Relaxed structures: In5GaAs2Sb4

Biaxial strain was applied to In5GaAs2Sb4 in the (010) plane. Positive strain is tensile. Indices refer to the conventional cell of the ordered crystal (Cm). The atoms and the rest of the lattice relaxed, so that the only stress is the imposed one.

In5GaAs2Sb4 (Cm), relaxed in PBEsol (VASP):
{"group": "Cm", "cell": {"a": 19.34, "b": 4.475, "c": 8.946, "beta": 103.31}, "sites": [["As", "2a", 0.2482, 0, 0.8825], ["As", "2a", 0.4198, 0.5, 0.194], ["Ga", "2a", 0.4972, 0.5, 0.0071], ["In", "2a", 0.168, 0.5, 0.327], ["In", "2a", 0.1696, 0.5, 0.8425], ["In", "2a", 0.3289, 0, 0.6816], ["In", "2a", 0.3409, 0, 0.1536], ["In", "2a", 0.4948, 0.5, 0.4868], ["Sb", "2a", 0.0749, 0.5, 0.0392], ["Sb", "2a", 0.0842, 0.5, 0.5416], ["Sb", "2a", 0.2563, 0, 0.3719], ["Sb", "2a", 0.4175, 0.5, 0.722]]}

In5GaAs2Sb4 (Cm), relaxed in optPBE-vdW (VASP):
{"group": "Cm", "cell": {"a": 19.753, "b": 4.572, "c": 9.141, "beta": 103.32}, "sites": [["As", "2a", 0.0802, 0, 0.8059], ["As", "2a", 0.2517, 0.5, 0.1178], ["Ga", "2a", 0.0029, 0, 0.9931], ["In", "2a", 0.0048, 0, 0.5129], ["In", "2a", 0.1594, 0.5, 0.8461], ["In", "2a", 0.1709, 0.5, 0.3184], ["In", "2a", 0.3306, 0, 0.1576], ["In", "2a", 0.332, 0, 0.673], ["Sb", "2a", 0.0826, 0, 0.2782], ["Sb", "2a", 0.244, 0.5, 0.6278], ["Sb", "2a", 0.4158, 0, 0.4586], ["Sb", "2a", 0.425, 0, 0.9606]]}

In5GaAs2Sb4 (Cm), -0.5% biaxial strain in the (010) plane, relaxed in r2SCAN (VASP):
{"group": "Cm", "cell": {"a": 19.362, "b": 4.508, "c": 8.938, "beta": 103.28}, "sites": [["As", "2a", 0.0804, 0, 0.8063], ["As", "2a", 0.2521, 0.5, 0.1175], ["Ga", "2a", 0.0027, 0, 0.9924], ["In", "2a", 0.0049, 0, 0.513], ["In", "2a", 0.1589, 0.5, 0.8466], ["In", "2a", 0.1709, 0.5, 0.318], ["In", "2a", 0.3302, 0, 0.1573], ["In", "2a", 0.3316, 0, 0.6728], ["Sb", "2a", 0.0829, 0, 0.2778], ["Sb", "2a", 0.2439, 0.5, 0.6285], ["Sb", "2a", 0.4161, 0, 0.4588], ["Sb", "2a", 0.4254, 0, 0.9609]]}

In5GaAs2Sb4 (Cm), -0.5% biaxial strain in the (010) plane, relaxed in PBEsol (VASP):
{"group": "Cm", "cell": {"a": 19.243, "b": 4.494, "c": 8.901, "beta": 103.31}, "sites": [["As", "2a", 0.2478, 0, 0.8826], ["As", "2a", 0.4196, 0.5, 0.1938], ["Ga", "2a", 0.4974, 0.5, 0.0074], ["In", "2a", 0.1684, 0.5, 0.3271], ["In", "2a", 0.1698, 0.5, 0.8427], ["In", "2a", 0.3291, 0, 0.6821], ["In", "2a", 0.3412, 0, 0.1536], ["In", "2a", 0.4951, 0.5, 0.487], ["Sb", "2a", 0.0745, 0.5, 0.0389], ["Sb", "2a", 0.0839, 0.5, 0.5413], ["Sb", "2a", 0.2561, 0, 0.3716], ["Sb", "2a", 0.4171, 0.5, 0.7219]]}

In5GaAs2Sb4 (Cm), -0.5% biaxial strain in the (010) plane, relaxed in optPBE-vdW (VASP):
{"group": "Cm", "cell": {"a": 19.654, "b": 4.589, "c": 9.095, "beta": 103.31}, "sites": [["As", "2a", 0.0804, 0, 0.8061], ["As", "2a", 0.2521, 0.5, 0.1178], ["Ga", "2a", 0.0027, 0, 0.9928], ["In", "2a", 0.0046, 0, 0.5127], ["In", "2a", 0.1591, 0.5, 0.8461], ["In", "2a", 0.1707, 0.5, 0.3181], ["In", "2a", 0.3304, 0, 0.1575], ["In", "2a", 0.3316, 0, 0.6728], ["Sb", "2a", 0.0829, 0, 0.2783], ["Sb", "2a", 0.2441, 0.5, 0.6281], ["Sb", "2a", 0.416, 0, 0.4589], ["Sb", "2a", 0.4253, 0, 0.9608]]}

In5GaAs2Sb4 (Cm), +0.5% biaxial strain in the (010) plane, relaxed in r2SCAN (VASP):
{"group": "Cm", "cell": {"a": 19.556, "b": 4.476, "c": 9.028, "beta": 103.28}, "sites": [["As", "2a", 0.08, 0, 0.8059], ["As", "2a", 0.2514, 0.5, 0.1177], ["Ga", "2a", 0.0032, 0, 0.9926], ["In", "2a", 0.0053, 0, 0.5131], ["In", "2a", 0.1595, 0.5, 0.8467], ["In", "2a", 0.1713, 0.5, 0.3188], ["In", "2a", 0.3306, 0, 0.1577], ["In", "2a", 0.3324, 0, 0.673], ["Sb", "2a", 0.0823, 0, 0.2774], ["Sb", "2a", 0.2437, 0.5, 0.6282], ["Sb", "2a", 0.4156, 0, 0.4584], ["Sb", "2a", 0.4248, 0, 0.9605]]}

In5GaAs2Sb4 (Cm), +0.5% biaxial strain in the (010) plane, relaxed in PBEsol (VASP):
{"group": "Cm", "cell": {"a": 19.436, "b": 4.46, "c": 8.991, "beta": 103.31}, "sites": [["As", "2a", 0.2485, 0, 0.8824], ["As", "2a", 0.42, 0.5, 0.1942], ["Ga", "2a", 0.497, 0.5, 0.0071], ["In", "2a", 0.1676, 0.5, 0.3271], ["In", "2a", 0.1694, 0.5, 0.8423], ["In", "2a", 0.3287, 0, 0.6814], ["In", "2a", 0.3405, 0, 0.1536], ["In", "2a", 0.4947, 0.5, 0.4867], ["Sb", "2a", 0.0752, 0.5, 0.0394], ["Sb", "2a", 0.0844, 0.5, 0.5417], ["Sb", "2a", 0.2564, 0, 0.3721], ["Sb", "2a", 0.4177, 0.5, 0.7221]]}

In5GaAs2Sb4 (Cm), +0.5% biaxial strain in the (010) plane, relaxed in optPBE-vdW (VASP):
{"group": "Cm", "cell": {"a": 19.852, "b": 4.557, "c": 9.186, "beta": 103.31}, "sites": [["As", "2a", 0.08, 0, 0.8057], ["As", "2a", 0.2514, 0.5, 0.1179], ["Ga", "2a", 0.0031, 0, 0.9932], ["In", "2a", 0.005, 0, 0.5128], ["In", "2a", 0.1597, 0.5, 0.8461], ["In", "2a", 0.1711, 0.5, 0.3188], ["In", "2a", 0.3308, 0, 0.1578], ["In", "2a", 0.3323, 0, 0.673], ["Sb", "2a", 0.0824, 0, 0.278], ["Sb", "2a", 0.2438, 0.5, 0.6277], ["Sb", "2a", 0.4155, 0, 0.4585], ["Sb", "2a", 0.4247, 0, 0.9604]]}

In5GaAs2Sb4 (Cm), +1% biaxial strain in the (010) plane, relaxed in r2SCAN (VASP):
{"group": "Cm", "cell": {"a": 19.654, "b": 4.463, "c": 9.073, "beta": 103.28}, "sites": [["As", "2a", 0.0798, 0, 0.8057], ["As", "2a", 0.2511, 0.5, 0.1178], ["Ga", "2a", 0.0034, 0, 0.9926], ["In", "2a", 0.0054, 0, 0.5131], ["In", "2a", 0.1597, 0.5, 0.8467], ["In", "2a", 0.1714, 0.5, 0.3191], ["In", "2a", 0.3307, 0, 0.1579], ["In", "2a", 0.3327, 0, 0.6731], ["Sb", "2a", 0.0821, 0, 0.2773], ["Sb", "2a", 0.2436, 0.5, 0.628], ["Sb", "2a", 0.4154, 0, 0.4583], ["Sb", "2a", 0.4246, 0, 0.9604]]}

In5GaAs2Sb4 (Cm), +1% biaxial strain in the (010) plane, relaxed in PBEsol (VASP):
{"group": "Cm", "cell": {"a": 19.533, "b": 4.445, "c": 9.036, "beta": 103.31}, "sites": [["As", "2a", 0.0799, 0, 0.8057], ["As", "2a", 0.2512, 0.5, 0.1177], ["Ga", "2a", 0.0032, 0, 0.993], ["In", "2a", 0.0055, 0, 0.5134], ["In", "2a", 0.1598, 0.5, 0.8464], ["In", "2a", 0.1714, 0.5, 0.3189], ["In", "2a", 0.3308, 0, 0.1579], ["In", "2a", 0.3327, 0, 0.6729], ["Sb", "2a", 0.082, 0, 0.2778], ["Sb", "2a", 0.2435, 0.5, 0.6277], ["Sb", "2a", 0.4154, 0, 0.4582], ["Sb", "2a", 0.4245, 0, 0.9605]]}

In5GaAs2Sb4 (Cm), +1% biaxial strain in the (010) plane, relaxed in optPBE-vdW (VASP):
{"group": "Cm", "cell": {"a": 19.951, "b": 4.543, "c": 9.232, "beta": 103.31}, "sites": [["As", "2a", 0.0798, 0, 0.8055], ["As", "2a", 0.2511, 0.5, 0.118], ["Ga", "2a", 0.0033, 0, 0.9932], ["In", "2a", 0.0051, 0, 0.5128], ["In", "2a", 0.1599, 0.5, 0.8461], ["In", "2a", 0.1713, 0.5, 0.3191], ["In", "2a", 0.3309, 0, 0.1579], ["In", "2a", 0.3326, 0, 0.6731], ["Sb", "2a", 0.0822, 0, 0.2779], ["Sb", "2a", 0.2438, 0.5, 0.6277], ["Sb", "2a", 0.4153, 0, 0.4584], ["Sb", "2a", 0.4245, 0, 0.9603]]}

In5GaAs2Sb4 (Cm), +1% biaxial strain in the (010) plane, other dimensions held, relaxed in r2SCAN (VASP):
{"group": "Cm", "cell": {"a": 19.654, "b": 4.49, "c": 9.073, "beta": 103.28}, "sites": [["As", "2a", 0.08, 0, 0.8058], ["As", "2a", 0.2512, 0.5, 0.1179], ["Ga", "2a", 0.0033, 0, 0.9925], ["In", "2a", 0.0052, 0, 0.5131], ["In", "2a", 0.1597, 0.5, 0.8466], ["In", "2a", 0.1712, 0.5, 0.3188], ["In", "2a", 0.3306, 0, 0.1578], ["In", "2a", 0.3325, 0, 0.673], ["Sb", "2a", 0.0823, 0, 0.2775], ["Sb", "2a", 0.2438, 0.5, 0.628], ["Sb", "2a", 0.4156, 0, 0.4585], ["Sb", "2a", 0.4247, 0, 0.9605]]}

In5GaAs2Sb4 (Cm), +1% biaxial strain in the (010) plane, other dimensions held, relaxed in PBEsol (VASP):
{"group": "Cm", "cell": {"a": 19.533, "b": 4.475, "c": 9.036, "beta": 103.31}, "sites": [["As", "2a", 0.08, 0, 0.8057], ["As", "2a", 0.2514, 0.5, 0.1178], ["Ga", "2a", 0.0031, 0, 0.9929], ["In", "2a", 0.0052, 0, 0.5132], ["In", "2a", 0.1597, 0.5, 0.8463], ["In", "2a", 0.1712, 0.5, 0.3188], ["In", "2a", 0.3306, 0, 0.1578], ["In", "2a", 0.3325, 0, 0.6729], ["Sb", "2a", 0.0822, 0, 0.2779], ["Sb", "2a", 0.2438, 0.5, 0.6278], ["Sb", "2a", 0.4156, 0, 0.4583], ["Sb", "2a", 0.4247, 0, 0.9606]]}

In5GaAs2Sb4 (Cm), +1% biaxial strain in the (010) plane, other dimensions held, relaxed in optPBE-vdW (VASP):
{"group": "Cm", "cell": {"a": 19.951, "b": 4.572, "c": 9.232, "beta": 103.31}, "sites": [["As", "2a", 0.08, 0, 0.8055], ["As", "2a", 0.2512, 0.5, 0.1181], ["Ga", "2a", 0.0033, 0, 0.9931], ["In", "2a", 0.0049, 0, 0.5127], ["In", "2a", 0.1598, 0.5, 0.846], ["In", "2a", 0.171, 0.5, 0.319], ["In", "2a", 0.3307, 0, 0.1579], ["In", "2a", 0.3325, 0, 0.673], ["Sb", "2a", 0.0824, 0, 0.278], ["Sb", "2a", 0.244, 0.5, 0.6277], ["Sb", "2a", 0.4155, 0, 0.4585], ["Sb", "2a", 0.4247, 0, 0.9604]]}
